Computed properties of Ag2HgPbSe4 (Pmn21)

This crystal was derived from Ag2HgSnSe4 (Pmn21) by replacing Sn by Pb.

VASP relaxed the cell in r2SCAN, with PBE PAW potentials (Se, Ag, Hg, Pb_d), a 500 eV cutoff, Gaussian smearing of 0.02 eV. A copy was also relaxed with PBEsol (VASP) and the machine-learned potential SevenNet-0.

Computing times, on virtual CPUs of a shared Intel Xeon server
Method | k-points | One run
r2SCAN (VASP) | 3×3×4 | not given
r2SCAN (GPAW) | 3×3×4 | 15 min on 8 CPUs
PBEsol (VASP) | 3×3×4 | not given
SCAN (VASP) | 3×3×4 | not given
MGGAC (VASP) | 3×3×4 | not given
SevenNet-0 | n/a | under 1 s on 1 CPU
One run is the wall time to compute the 16-atom cell from scratch, at fixed geometry with those k-points, plus any analysis of its bands, orbitals and charges, which differs between methods.

The crystal is orthorhombic, Pmn21 (No. 31), with a = 8.634 Å, b = 7.524 Å, c = 7.141 Å. Its sites are Se 2a (0, 0.672, 0.145), 2a (0, 0.319, 0.642), 4b (0.249, 0.158, 0.139); Ag 4b (0.253, 0.173, 0.506); Pb 2a (0, 0.338, 0.018); Hg 2a (0, 0.655, 0.525). Ag has 4 Se at 2.62 to 2.67 Å; Hg has 4 Se at 2.66 to 2.72 Å; Pb has 4 Se at 2.67 to 2.69 Å.

Property | Method and value
Formation energy (eV/atom) | r2SCAN gives −0.203, PBEsol gives −0.110, SevenNet-0 gives −0.166
Volume per atom (Å³) | r2SCAN gives 28.99, PBEsol gives 28.12, SevenNet-0 gives 30.15
Bulk modulus (GPa) | SevenNet-0 gives 41

It has no band gap in r2SCAN.

At 0 K, SevenNet-0 finds no imaginary vibration at the zone centre.